Relaxed structures: Si3CGe2

One point defect at a time was put into Si3CGe2: Si vacancy (next to 1 C); Ge-on-Si antisite (next to 1 C); Si vacancy (next to 2 C). The perfect cell has 30 atoms. Its lattice was held, and the atoms relaxed.

Si3CGe2 (Cm), relaxed in PBEsol (GPAW):
{"group": "Cm", "cell": {"a": 6.296, "b": 10.94, "c": 3.599, "beta": 124.86}, "sites": [["C", "2a", 0.2508, 0, 0.7508], ["Ge", "4b", 0.2545, 0.3369, 0.7546], ["Si", "2a", 0.0627, 0, 0.0626], ["Si", "4b", 0.4637, 0.142, 0.9637]]}

A neutral Si vacancy (next to 1 C) in Si3CGe2 (Cm), 30-atom cell, relaxed in PBEsol (GPAW) (doubtful: the result may have an error that comes from the set-up or the analysis):
29
Lattice="5.3981 -5.4701 2.5828 -5.3981 -5.4701 -2.5828 7.1974 0 -5.1656" pbc="T T T"
Si 1.754 -5.459 -7.407
C 3.574 -5.446 -6.447
Si 3.644 -6.991 -5.308
Si 3.372 -3.907 -5.344
Ge 1.349 -3.662 -3.964
C 5.415 -0.244 -4.029
Ge 8.981 -7.269 -3.887
Ge 1.814 -7.255 -3.835
Ge 5.254 -3.733 -3.849
Ge 9.015 -3.661 -3.828
Ge 5.403 -7.306 -3.72
Si 1.79 -1.585 -2.797
Si 2.027 -9.383 -2.749
Si 5.397 -1.553 -2.741
Si 9.077 -5.483 -2.265
Si -1.795 -5.406 -2.276
Si 1.748 -5.425 -2.273
Si 5.414 -5.459 -2.205
Ge 4.051 -9.12 -1.38
Ge 0.13 -9.148 -1.266
C -0.033 -5.455 -1.254
C 7.249 -5.461 -1.268
C 3.594 -5.447 -1.269
Ge 3.578 -1.779 -1.265
Ge 0.005 -1.749 -1.27
Si -0.052 -7.022 -0.156
Si 3.608 -7.046 -0.215
Si -0.053 -3.892 -0.152
Si 3.656 -3.898 -0.169

A neutral Ge-on-Si antisite (next to 1 C) in Si3CGe2 (Cm), 30-atom cell, relaxed in PBEsol (GPAW) (doubtful: the result may have an error that comes from the set-up or the analysis):
30
Lattice="5.3981 -5.4701 2.5828 -5.3981 -5.4701 -2.5828 7.1974 0 -5.1656" pbc="T T T"
Si 1.787 -5.483 -7.437
C 3.582 -5.476 -6.459
Si 3.587 -7.025 -5.357
Si 3.605 -3.923 -5.362
Ge 1.794 -7.254 -3.851
Ge 8.986 -7.258 -3.851
Ge 5.398 -7.205 -3.874
Ge 5.403 -3.694 -3.856
C 5.397 -0.046 -3.907
Ge 1.851 -3.678 -3.821
Ge 9 -3.691 -3.847
Si 1.789 -9.384 -2.77
Si 5.398 -1.567 -2.779
Si 1.809 -1.544 -2.764
Ge 5.398 -9.352 -2.745
Si 1.807 -5.473 -2.255
Si 5.403 -5.462 -2.251
Si 9.003 -5.481 -2.264
Si -1.802 -5.474 -2.25
Ge -0.012 -9.162 -1.27
C 0.008 -5.468 -1.292
C 3.602 -5.472 -1.284
C 7.205 -5.466 -1.286
Ge 0.007 -1.793 -1.273
Ge 3.606 -1.778 -1.266
Ge 3.55 -9.148 -1.234
Si 0.005 -7.026 -0.201
Si 3.596 -7.016 -0.173
Si 0.008 -3.921 -0.187
Si 3.593 -3.913 -0.192

A neutral Si vacancy (next to 2 C) in Si3CGe2 (Cm), 30-atom cell, relaxed in PBEsol (GPAW) (doubtful: the result may have an error that comes from the set-up or the analysis):
29
Lattice="5.3981 -5.4701 2.5828 -5.3981 -5.4701 -2.5828 7.1974 0 -5.1656" pbc="T T T"
C 4.134 -5.47 -6.315
Si 3.652 -7.011 -5.462
Si 3.652 -3.93 -5.462
Ge 5.418 -7.283 -3.872
Ge 1.812 -7.226 -3.92
Ge 8.985 -7.235 -3.851
Ge 1.812 -3.714 -3.92
Ge 5.418 -3.657 -3.872
Ge 8.985 -3.705 -3.851
Si 1.715 -9.373 -2.77
Si 5.349 -9.414 -2.842
Si 1.715 -1.567 -2.77
Si 5.349 -1.527 -2.842
Si -1.585 -5.47 -2.275
Si 1.867 -5.47 -2.282
Si 5.335 -5.47 -2.294
Si 8.77 -5.47 -2.229
C 0.153 -5.47 -1.304
C 3.595 -5.47 -1.309
C 7.045 -5.47 -1.288
Ge 3.591 -9.112 -1.249
Ge 3.591 -1.828 -1.249
Ge -0.001 -9.478 -1.091
C 10.247 -5.47 -1.113
Ge -0.001 -1.462 -1.091
Si 0.026 -7.111 -0.259
Si 0.026 -3.829 -0.259
Si 3.651 -6.984 -0.156
Si 3.651 -3.956 -0.156
